Relaxed structures: PbHg2ZnS4

In PbHg2ZnS4, every S atom was replaced by Se or Te. Each began in the structure of PbHg2ZnS4, and the atoms and the lattice relaxed within its symmetry.

PbHg2ZnS4 (R3m), unstable to distortion according to a learned potential, relaxed in PBEsol (Quantum ESPRESSO):
{"group": "R3m", "cell": {"a": 4.069, "c": 42.783}, "sites": [["Hg", "3a", 0, 0, 0.0096], ["Hg", "3a", 0, 0, 0.4915], ["Pb", "3a", 0, 0, 0.2514], ["S", "3a", 0, 0, 0.0699], ["S", "3a", 0, 0, 0.3214], ["S", "3a", 0, 0, 0.5516], ["S", "3a", 0, 0, 0.8047], ["Zn", "3a", 0, 0, 0.7498]]}

PbHg2ZnSe4 (R3m), unstable to distortion according to a learned potential, relaxed in PBEsol (Quantum ESPRESSO):
{"group": "R3m", "cell": {"a": 4.25, "c": 44.681}, "sites": [["Hg", "3a", 0, 0, 0.0093], ["Hg", "3a", 0, 0, 0.4919], ["Pb", "3a", 0, 0, 0.2515], ["Se", "3a", 0, 0, 0.0694], ["Se", "3a", 0, 0, 0.3209], ["Se", "3a", 0, 0, 0.5521], ["Se", "3a", 0, 0, 0.8051], ["Zn", "3a", 0, 0, 0.7498]]}

PbHg2ZnSe4 (R3m), unstable to distortion according to a learned potential, relaxed in r2SCAN (VASP):
{"group": "R3m", "cell": {"a": 4.28, "c": 45.226}, "sites": [["Hg", "3a", 0, 0, 0.0095], ["Hg", "3a", 0, 0, 0.4917], ["Pb", "3a", 0, 0, 0.2512], ["Se", "3a", 0, 0, 0.0697], ["Se", "3a", 0, 0, 0.3211], ["Se", "3a", 0, 0, 0.5519], ["Se", "3a", 0, 0, 0.805], ["Zn", "3a", 0, 0, 0.7499]]}

PbHg2ZnTe4 (R3m), unstable to distortion according to a learned potential, relaxed in PBEsol (Quantum ESPRESSO):
{"group": "R3m", "cell": {"a": 4.529, "c": 47.747}, "sites": [["Hg", "3a", 0, 0, 0.009], ["Hg", "3a", 0, 0, 0.4923], ["Pb", "3a", 0, 0, 0.2516], ["Te", "3a", 0, 0, 0.0686], ["Te", "3a", 0, 0, 0.3208], ["Te", "3a", 0, 0, 0.5522], ["Te", "3a", 0, 0, 0.8057], ["Zn", "3a", 0, 0, 0.7499]]}

PbHg2ZnTe4 (R3m), unstable to distortion according to a learned potential, relaxed in r2SCAN (VASP):
{"group": "R3m", "cell": {"a": 4.564, "c": 48.326}, "sites": [["Hg", "3a", 0, 0, 0.5081], ["Hg", "3a", 0, 0, 0.9909], ["Pb", "3a", 0, 0, 0.7487], ["Te", "3a", 0, 0, 0.1942], ["Te", "3a", 0, 0, 0.4481], ["Te", "3a", 0, 0, 0.6789], ["Te", "3a", 0, 0, 0.9312], ["Zn", "3a", 0, 0, 0.2499]]}

PbHg2ZnSe4 (R3m), held on the lattice of PbHg2ZnS4, relaxed in HSE06 (VASP):
{"group": "R3m", "cell": {"a": 4.114, "c": 43.25}, "sites": [["Hg", "3a", 0, 0, 0.0099], ["Hg", "3a", 0, 0, 0.4922], ["Pb", "3a", 0, 0, 0.2525], ["Se", "3a", 0, 0, 0.0696], ["Se", "3a", 0, 0, 0.3205], ["Se", "3a", 0, 0, 0.5519], ["Se", "3a", 0, 0, 0.8045], ["Zn", "3a", 0, 0, 0.7489]]}

PbHg2ZnSe4 (R3m), held on the lattice of PbHg2ZnS4, relaxed in PBEsol (Quantum ESPRESSO):
{"group": "R3m", "cell": {"a": 4.069, "c": 42.786}, "sites": [["Hg", "3a", 0, 0, 0.5076], ["Hg", "3a", 0, 0, 0.9897], ["Pb", "3a", 0, 0, 0.7471], ["Se", "3a", 0, 0, 0.196], ["Se", "3a", 0, 0, 0.4482], ["Se", "3a", 0, 0, 0.6798], ["Se", "3a", 0, 0, 0.93], ["Zn", "3a", 0, 0, 0.2516]]}

PbHg2ZnSe4 (R3m), held on the lattice of PbHg2ZnS4, relaxed in r2SCAN (VASP):
{"group": "R3m", "cell": {"a": 4.099, "c": 43.323}, "sites": [["Hg", "3a", 0, 0, 0.5076], ["Hg", "3a", 0, 0, 0.9897], ["Pb", "3a", 0, 0, 0.7473], ["Se", "3a", 0, 0, 0.196], ["Se", "3a", 0, 0, 0.4483], ["Se", "3a", 0, 0, 0.6798], ["Se", "3a", 0, 0, 0.9301], ["Zn", "3a", 0, 0, 0.2512]]}
